Relaxed structures: Hg3S2Te

Films of Hg3S2Te with (11-20) faces were cut to different thicknesses. Each has the bulk's composition, and bare surfaces. Indices refer to the conventional cell of the ordered crystal (P3m1). On the cubic axes of the simpler crystal in which S and Te aren't told apart, (11-20) is of the type {110}. The in-plane lattice was held at the bulk's, and all atoms relaxed.

The (11-20) surface of Hg3S2Te (P3m1), 4.4 Å film, relaxed in r2SCAN:
12
Lattice="10.6798 0 0 0 7.517 0 0 0 15.1947" pbc="T T F"
Te 9.686 1.381 6.028
S 2.57 4.015 6.454
S 6.04 6.416 6.508
Hg 7.184 1.066 7.176
Hg 0.206 3.58 7.237
Hg 3.684 6.093 7.304
Hg 3.684 2.334 7.891
Hg 7.184 4.824 8.019
Hg 0.206 7.338 7.958
S 2.57 0.257 8.741
S 6.04 2.657 8.687
Te 9.686 5.14 9.167

The (11-20) surface of Hg3S2Te (P3m1), 4.4 Å film, relaxed in PBE:
12
Lattice="10.8164 0 0 0 7.5962 0 0 0 15.1947" pbc="T T F"
Te 9.804 1.406 6.026
S 2.607 4.054 6.458
S 6.119 6.47 6.504
Hg 7.266 1.065 7.156
Hg 0.212 3.634 7.225
Hg 3.736 6.16 7.289
Hg 3.736 2.361 7.906
Hg 7.266 4.863 8.039
Hg 0.212 7.432 7.97
S 2.607 0.256 8.737
S 6.119 2.672 8.691
Te 9.804 5.205 9.169

The (11-20) surface of Hg3S2Te (P3m1), 6.6 Å film, relaxed in r2SCAN:
18
Lattice="10.6798 0 0 0 7.517 0 0 0 17.3893" pbc="T T F"
Te 9.772 1.164 6.12
S 2.772 3.82 6.491
S 6.071 6.387 6.524
Hg 0.341 3.496 6.856
Hg 7.165 1.084 7.015
Hg 3.666 6.06 7.062
S 2.568 0.188 8.695
Hg 10.588 0.294 8.695
Hg 3.467 2.638 8.695
S 6.085 2.668 8.695
Te 9.676 5.105 8.695
Hg 6.833 5.221 8.695
Hg 3.666 6.06 10.327
Hg 7.165 1.084 10.374
Hg 0.341 3.496 10.533
S 2.772 3.82 10.898
S 6.071 6.387 10.865
Te 9.772 1.164 11.269

The (11-20) surface of Hg3S2Te (P3m1), 6.6 Å film, relaxed in PBE:
18
Lattice="10.8164 0 0 0 7.5962 0 0 0 17.3893" pbc="T T F"
Te 9.889 1.188 6.109
S 2.795 3.872 6.477
S 6.148 6.447 6.506
Hg 0.339 3.548 6.817
Hg 7.245 1.09 6.981
Hg 3.721 6.129 7.028
S 2.613 0.183 8.695
Hg 10.752 0.272 8.695
Hg 3.519 2.664 8.695
S 6.162 2.686 8.695
Te 9.8 5.16 8.695
Hg 6.933 5.256 8.695
Hg 7.245 1.09 10.408
Hg 3.721 6.129 10.361
Hg 0.339 3.548 10.572
S 2.795 3.872 10.913
S 6.148 6.447 10.883
Te 9.889 1.188 11.281

The (11-20) surface of Hg3S2Te (P3m1), 8.8 Å film, relaxed in r2SCAN:
24
Lattice="10.6798 0 0 0 7.517 0 0 0 19.584" pbc="T T F"
Te 9.664 1.328 5.956
S 2.699 3.933 6.487
S 6.029 6.419 6.564
Hg 0.278 3.522 7.057
Hg 7.204 1.065 7.219
Hg 3.676 6.062 7.37
Hg 0.17 0.038 8.095
Hg 3.617 2.406 8.217
Hg 7.006 4.902 8.268
S 2.595 0.191 8.884
S 6.079 2.598 8.851
Te 9.722 5.12 8.926
Te 9.722 1.362 10.658
S 2.595 3.95 10.7
S 6.079 6.357 10.733
Hg 7.006 1.144 11.316
Hg 3.617 6.165 11.367
Hg 0.17 3.797 11.489
Hg 3.676 2.303 12.214
Hg 7.204 4.824 12.366
Hg 0.278 7.28 12.527
S 6.029 2.661 13.02
S 2.699 0.175 13.097
Te 9.664 5.086 13.628

The (11-20) surface of Hg3S2Te (P3m1), 8.8 Å film, relaxed in PBE:
24
Lattice="10.8164 0 0 0 7.5962 0 0 0 19.584" pbc="T T F"
Te 9.8 1.336 5.908
S 2.719 3.996 6.418
S 6.109 6.465 6.504
Hg 0.272 3.581 6.978
Hg 7.288 1.064 7.118
Hg 3.716 6.154 7.281
Hg 0.165 0.043 8.093
Hg 3.684 2.433 8.116
Hg 7.105 4.921 8.203
S 2.633 0.214 8.806
S 6.157 2.607 8.772
Te 9.841 5.167 8.895
Te 9.841 1.369 10.689
S 2.633 4.012 10.778
S 6.157 6.405 10.812
Hg 7.105 1.123 11.381
Hg 0.165 3.841 11.491
Hg 3.684 6.231 11.468
Hg 3.716 2.356 12.303
Hg 7.288 4.862 12.466
Hg 0.272 7.379 12.606
S 6.109 2.667 13.08
S 2.719 0.198 13.166
Te 9.8 5.134 13.676
